TaFeAuAl (F-43m)

This crystal was modelled from TaFeIrAl (F-43m) by replacing Ir by Au.

Structure relaxed by r2SCAN in our DFT code. Relaxed separately: the hybrid HSE06 (our DFT code) and PBEsol (our DFT code).

Computing times, on virtual CPUs of a shared AMD EPYC server
Method | k-points | One run
r2SCAN (our DFT code) | 10×10×10 | 43 s on 1 CPU
r2SCAN (GPAW) | 10×10×10 | not given
PBEsol (our DFT code) | 10×10×10 | 21 s on 1 CPU
mBEEF (VASP) | 10×10×10 | not given
revTPSS (VASP) | 10×10×10 | not given
HSE06 (our DFT code) | 8×8×8 | 33 s on 6 CPUs
PBEsol+DMFT (w2dynamics) | 16×16×16 | not given
One run is the wall time to compute the 4-atom cell from scratch, at fixed geometry with those k-points, plus any analysis of its bands, orbitals and charges, which differs between methods. DMFT's k-points and times are for primitive cells, which can have fewer atoms, and one run covers its bands and all the iterations of its loop.

A machine-learned potential finds that this structure, once disturbed, distorts and gains at least 77 meV per atom. r2SCAN tends to overstate a metal's moments. HSE06 tends to make a metal's bands too wide and its moments too large, so a GGA is often nearer to measurement. The density of states is a broadened average over interpolated bands, and can be 20% or more from the value at the Fermi level itself. Bulk TaFeAuAl was computed with parallel spins. At its relaxed geometry under PBEsol, the lower of two antiparallel starts ends about 25 meV per magnetic atom lower, so the moment, gap and stability given are not the ground state's. That test may not hold for r2SCAN, which finds much larger moments.

Property | r2SCAN | HSE06 | PBEsol
Formation energy (eV/atom) | −0.073 | −0.070 | −0.085
Spin moment per atom (μB) | 0.42 | 0.44 | 0.36
Volume per atom (Å³) | 15.48 | 15.67 | 15.05
Bulk modulus (GPa) | n/a | 163 | n/a
Density of states at E_F (states/eV per atom) | 0.45 | 0.36 | 0.57

It has no band gap in r2SCAN, and the states at the Fermi level are mainly Ta d and Fe d. It has none in HSE06 either. mBEEF in the program VASP disagrees on the formation energy, giving −0.242 eV/atom. RPA@PBEsol in the program VASP has no result, as its orbitals don't keep the cell's spin state. Dynamical mean-field theory (PBEsol+DMFT in w2dynamics; U = 6.6 eV and J = 0.82 eV on Fe d) describes the paramagnet at 600 K. Such results depend on U and J. The paramagnet is a bad metal, in which d electrons of Fe scatter too strongly to form quasiparticles, so it has no mass enhancement. It has unscreened d moments of up to 1.6 μB.

At 0 K, r2SCAN finds no imaginary vibration at the zone centre, though PBEsol finds it unstable against strain.

The crystal is cubic (F-43m). Its primitive cell in POSCAR format:
TaFeAuAl
1.0
0 3.1397 3.1397
3.1397 0 3.1397
3.1397 3.1397 0
Al Fe Ta Au
1 1 1 1
Direct
0.5 0.5 0.5
0.75 0.75 0.75
0 0 0
0.25 0.25 0.25